Relaxed structures: NiSi

The amount of Al in NiSi was varied, by putting it in place of one Si atom in cells of 32, 16 and 8 atoms. In each cell the atoms and the lattice relaxed.

Al substituting for Si in NiSi (Pmmn), 6.25% Al, relaxed in PBEsol (VASP):
{"group": "Fmm2", "cell": {"a": 11.801, "b": 13.113, "c": 9.391}, "sites": [["Al", "4a", 0, 0, 0.0786], ["Ni", "4a", 0, 0, 0.3327], ["Ni", "4a", 0, 0, 0.8229], ["Ni", "8b", 0.25, 0.25, 0.3303], ["Ni", "8c", 0, 0.249, 0.3281], ["Ni", "8d", 0.2489, 0, 0.328], ["Ni", "16e", 0.1261, 0.1256, 0.6709], ["Ni", "16e", 0.1282, 0.1277, 0.173], ["Si", "4a", 0, 0, 0.5788], ["Si", "8b", 0.25, 0.25, 0.0783], ["Si", "8c", 0, 0.2486, 0.0791], ["Si", "8d", 0.2476, 0, 0.0789], ["Si", "16e", 0.1239, 0.1247, 0.92], ["Si", "16e", 0.1252, 0.1248, 0.4215]]}

Al substituting for Si in NiSi (Pmmn), 12.5% Al, relaxed in PBEsol (VASP):
16
Lattice="0 0 -5.8871 3.2788 4.7236 2.9435 3.2788 -4.7236 -2.9435" pbc="T T T"
Si 3.279 -3.973 -5.887
Ni 3.279 -1.626 -5.887
Si 1.632 -0.755 -4.426
Si 4.925 -0.755 -4.426
Ni 1.674 1.626 -4.374
Ni 4.883 1.626 -4.374
Al 3.279 -3.972 -2.944
Ni 3.279 -1.579 -2.944
Si 3.279 0.732 -2.944
Ni 3.279 3.083 -2.944
Si 1.632 -0.755 -1.461
Si 4.925 -0.755 -1.461
Ni 1.674 1.626 -1.513
Ni 4.883 1.626 -1.513
Si 3.279 0.754 0
Ni 3.279 3.098 0

Al substituting for Si in NiSi (Pmmn), 25% Al, relaxed in PBEsol (VASP):
8
Lattice="3.2896 0 -2.931 -3.2896 0 -2.931 0 4.7653 2.931" pbc="T T T"
Si 0 0.763 -2.931
Ni 0 3.091 -2.931
Ni -1.645 1.654 -1.466
Ni 1.645 1.654 -1.466
Si -1.645 3.997 -1.466
Si 1.645 3.997 -1.466
Al 0 0.734 0
Ni 0 3.172 0
